Relaxed structures: Au2CuAlTe4

The Cu and Au atoms of Au2CuAlTe4 were arranged in different patterns on the sites that they share. All patterns used one cell of 16 atoms with 6 of these sites, and the atoms and the lattice relaxed.

Au2CuAlTe4 (Fmm2), relaxed in r2SCAN (VASP):
{"group": "Fmm2", "cell": {"a": 8.489, "b": 8.505, "c": 12.661}, "sites": [["Al", "4a", 0, 0, 0.4999], ["Au", "8b", 0.25, 0.25, 0.2499], ["Cu", "4a", 0, 0, 0.9999], ["Te", "8c", 0, 0.2431, 0.8823], ["Te", "8d", 0.2433, 0, 0.1179]]}

Au2CuAlTe4 (Fmm2), relaxed in PBEsol (Quantum ESPRESSO):
{"group": "Fmm2", "cell": {"a": 8.441, "b": 8.459, "c": 12.638}, "sites": [["Al", "4a", 0, 0, 0.4998], ["Au", "8b", 0.25, 0.25, 0.2499], ["Cu", "4a", 0, 0, 0], ["Te", "8c", 0, 0.2418, 0.8821], ["Te", "8d", 0.2422, 0, 0.1181]]}

Au2CuAlTe4 (C2), relaxed in r2SCAN (VASP):
{"group": "C2", "cell": {"a": 8.658, "b": 12.203, "c": 6.114, "beta": 134.9}, "sites": [["Al", "2a", 0, 0.4998, 0], ["Au", "2a", 0, 0.0001, 0], ["Au", "2b", 0, 0.2496, 0.5], ["Cu", "2b", 0, 0.7499, 0.5], ["Te", "4c", 0.2344, 0.6282, 0.9779], ["Te", "4c", 0.2434, 0.8721, 0.5083]]}

Au2CuAlTe4 (C2), relaxed in PBEsol (Quantum ESPRESSO):
{"group": "C2", "cell": {"a": 8.613, "b": 12.174, "c": 6.084, "beta": 134.9}, "sites": [["Al", "2a", 0, 0.4998, 0], ["Au", "2a", 0, 0, 0], ["Au", "2b", 0, 0.2495, 0.5], ["Cu", "2b", 0, 0.7501, 0.5], ["Te", "4c", 0.2349, 0.6288, 0.977], ["Te", "4c", 0.2422, 0.8715, 0.5065]]}

Au2CuAlTe4 (Aem2), relaxed in PBEsol (Quantum ESPRESSO):
{"group": "Aem2", "cell": {"a": 8.607, "b": 8.585, "c": 12.229}, "sites": [["Al", "4c", 0.2415, 0.25, 0.2498], ["Au", "4b", 0.5, 0, 0.4983], ["Au", "4c", 0.239, 0.25, 0.7496], ["Cu", "4a", 0, 0, 0.0013], ["Te", "4c", 0.005, 0.25, 0.1125], ["Te", "4c", 0.4982, 0.25, 0.1309], ["Te", "8d", 0.238, 0.0036, 0.3788]]}

Au2CuAlTe4 (P1), relaxed in PBEsol (Quantum ESPRESSO):
16
Lattice="-3.0079 -3.0099 -6.1994 -3.0159 -3.0223 6.2088 -6.0339 6.0423 -0.0022" pbc="T T T"
Te -4.467 -1.558 -4.778
Te -7.512 1.638 -4.662
Au -5.972 -3.016 -3.098
Au -3.012 -0.054 -3.08
Au -9.04 0.061 -3.115
Cu -6.071 3.032 -3.093
Te -4.556 1.615 -1.623
Te -7.547 -1.511 -1.532
Te -7.432 4.498 -1.519
Te -10.604 1.458 -1.436
Au -6.032 0.081 0.008
Al -9.008 3.012 -0.014
Al -3.058 3.035 0.02
Cu -6.027 5.984 -0.002
Te -4.513 -1.528 1.518
Te -7.64 1.477 1.633
